Relaxed structures: TaFe4Rh

In TaFe4Rh, one Fe atom in 16 was replaced by Ni or Ru. All runs used one cell of 24 atoms, in which the atoms and the lattice relaxed.

TaFe4Rh (F-43m), spin-polarized, relaxed in PBEsol:
{"group": "F-43m", "cell": {"a": 6.621}, "sites": [["Fe", "16e", 0.1249, 0.1249, 0.3751], ["Rh", "4d", 0.25, 0.25, 0.75], ["Ta", "4a", 0, 0, 0]]}

Ni substituting for Fe in TaFe4Rh (F-43m), 1 in 16, spin-polarized, relaxed in PBEsol:
{"group": "R3m", "cell": {"a": 9.331, "c": 11.519}, "sites": [["Fe", "9b", 0.0837, 0.1675, 0.7943], ["Fe", "9b", 0.1665, 0.0833, 0.4566], ["Fe", "9b", 0.1669, 0.3338, 0.9582], ["Fe", "18c", 0.0835, 0.4161, 0.7917], ["Ni", "3a", 0, 0, 0.624], ["Rh", "3a", 0, 0, 0.2494], ["Rh", "9b", 0.0018, 0.5009, 0.25], ["Ta", "3a", 0, 0, 0.0002], ["Ta", "9b", 0.1685, 0.3371, 0.3329]]}

Ru substituting for Fe in TaFe4Rh (F-43m), 1 in 16, spin-polarized, relaxed in PBEsol:
{"group": "R3m", "cell": {"a": 9.382, "c": 11.576}, "sites": [["Fe", "9b", 0.0001, 0.5001, 0.6251], ["Fe", "9b", 0.0843, 0.1686, 0.7953], ["Fe", "9b", 0.1684, 0.0842, 0.4554], ["Fe", "18c", 0.0836, 0.4167, 0.792], ["Rh", "3a", 0, 0, 0.2496], ["Rh", "9b", 0.1684, 0.3368, 0.5823], ["Ru", "3a", 0, 0, 0.624], ["Ta", "3a", 0, 0, 0.0012], ["Ta", "9b", 0.0022, 0.5011, 0.9996]]}
